Trigonal RuPd3GeSi3 from first principles

This crystal was built from RuCo3GeSi3 (R3; itself made from CoSi by substitution) by replacing Co by Pd.

How was it computed?
The geometry is from PBEsol (VASP, 500 eV cutoff) under symmetry constraints. Values from the machine-learned potential MACE-MPA-0 follow a separate relaxation.

Computing times, on virtual CPUs of a shared Intel Xeon server
Method | k-points | One run
PBEsol (VASP) | 8×8×8 | 2.8 min on 1 CPU
r2SCAN (VASP) | 8×8×8 | 4.3 min on 2 CPUs
MACE-MPA-0 | n/a | under 1 s on 1 CPU
One run is the wall time to compute the 8-atom cell from scratch, at fixed geometry with those k-points, plus any analysis of its bands, orbitals and charges, which differs between methods.

The density of states is a broadened average over interpolated bands, and can be 20% or more from the value at the Fermi level itself.

Where are the atoms?
The crystal is trigonal, R3 (No. 146, hexagonal axes), with a = 6.777 Å, c = 8.317 Å. Its sites are Si 9b (0.1109, 0.3970, 0.050); Pd 9b (0.0722, 0.6339, 0.281); Ge 3a (0, 0, 0.851); Ru 3a (0, 0, 0.154).

What does the calculation predict?
Formation energy (eV/atom): PBEsol gives −0.500, MACE-MPA-0 gives −0.451
Volume per atom (Å³): PBEsol gives 13.78, MACE-MPA-0 gives 14.03
Bulk modulus (GPa): MACE-MPA-0 gives 103
Density of states at E_F (states/eV per atom): PBEsol gives 0.43

It has no band gap in PBEsol.

What is known of its stability?
At 0 K, MACE-MPA-0 finds no imaginary vibration in a supercell of 64 atoms.